Relaxed structures: ReSSe

Sheets with different numbers of (001) layers were taken from layered ReSSe, stacked as in the bulk. Indices refer to the conventional cell of the ordered crystal (P-1). Each sheet stands free in vacuum, and its atoms and in-plane lattice relaxed.

ReSSe (P-1), relaxed in PBE+D3(BJ) (GPAW):
{"group": "P-1", "cell": {"a": 6.455, "b": 6.556, "c": 6.924, "alpha": 61.76, "beta": 75.05, "gamma": 61.62}, "sites": [["Re", "2i", 0.0101, 0.2844, 0.5028], ["Re", "2i", 0.4378, 0.3121, 0.5119], ["S", "2i", 0.1778, 0.8143, 0.6856], ["S", "2i", 0.3274, 0.7258, 0.2444], ["Se", "2i", 0.1285, 0.2959, 0.8109], ["Se", "2i", 0.3677, 0.1806, 0.2583]]}

A sheet of ReSSe (P-1), 1 layer, relaxed in PBE+D3(BJ) (GPAW):
12
Lattice="6.439 -0.0051 0 -3.113 5.7607 0 0 0 16.7957" pbc="T T F"
Se 5.019 1.169 6.501
S 1.699 0.897 6.829
Se 0.272 4.015 6.912
S 3.331 3.827 7.251
Re 3.522 0.448 8.337
Re -0.058 0.271 8.382
Re -1.264 2.736 8.414
Re 1.594 2.554 8.459
S -1.327 4.936 9.545
Se 1.731 4.747 9.884
S 3.418 2.105 9.967
Se 0.097 1.833 10.295

A sheet of ReSSe (P-1), 2 layers, relaxed in PBE+D3(BJ) (GPAW):
24
Lattice="6.4451 -0.0031 0 -3.1142 5.763 0 0 0 22.9107" pbc="T T F"
Se 5.027 1.168 6.478
S 1.701 0.897 6.809
Se 0.277 4.009 6.891
S 3.335 3.823 7.231
Re 3.527 0.446 8.311
Re -0.057 0.265 8.358
Re 1.597 2.55 8.443
Re -1.262 2.733 8.391
S -1.321 4.936 9.513
S 3.426 2.099 9.937
Se 1.73 4.749 9.853
Se 0.09 1.821 10.272
Se 3.71 4.193 12.639
S 0.374 3.914 12.973
Se 2.07 1.264 13.058
S 5.121 1.077 13.398
Re -1.383 3.284 14.52
Re 2.203 3.464 14.468
Re 0.273 5.567 14.6
Re -2.588 5.751 14.553
S 0.465 2.191 15.679
Se 3.522 2.004 16.02
S 2.099 5.116 16.102
Se -1.227 4.846 16.432
